Relaxed structures: NaCrSe2

The amount of Pt in NaCrSe2 was varied, by putting it in place of one Cr atom in cells of 28 and 16 atoms. In each cell the atoms and the lattice relaxed.

Pt substituting for Cr in NaCrSe2 (R-3m), 14.3% Pt, spin-polarized, relaxed in PBEsol (VASP):
{"group": "R-3", "cell": {"a": 9.871, "c": 20.275}, "sites": [["Cr", "18f", 0.0462, 0.2358, 0.6665], ["Na", "3b", 0, 0, 0.5], ["Na", "18f", 0.0504, 0.2382, 0.1653], ["Pt", "3a", 0, 0, 0], ["Se", "6c", 0, 0, 0.2665], ["Se", "18f", 0.0485, 0.2388, 0.3999], ["Se", "18f", 0.0487, 0.2402, 0.9348]]}

Pt substituting for Cr in NaCrSe2 (R-3m), 25% Pt, spin-polarized, relaxed in PBEsol (VASP):
{"group": "R-3m", "cell": {"a": 7.479, "c": 20.24}, "sites": [["Cr", "9e", 0, 0.5, 0], ["Na", "3b", 0, 0, 0.5], ["Na", "9d", 0, 0.5, 0.5], ["Pt", "3a", 0, 0, 0], ["Se", "6c", 0, 0, 0.267], ["Se", "18h", 0.0042, 0.5021, 0.2679]]}
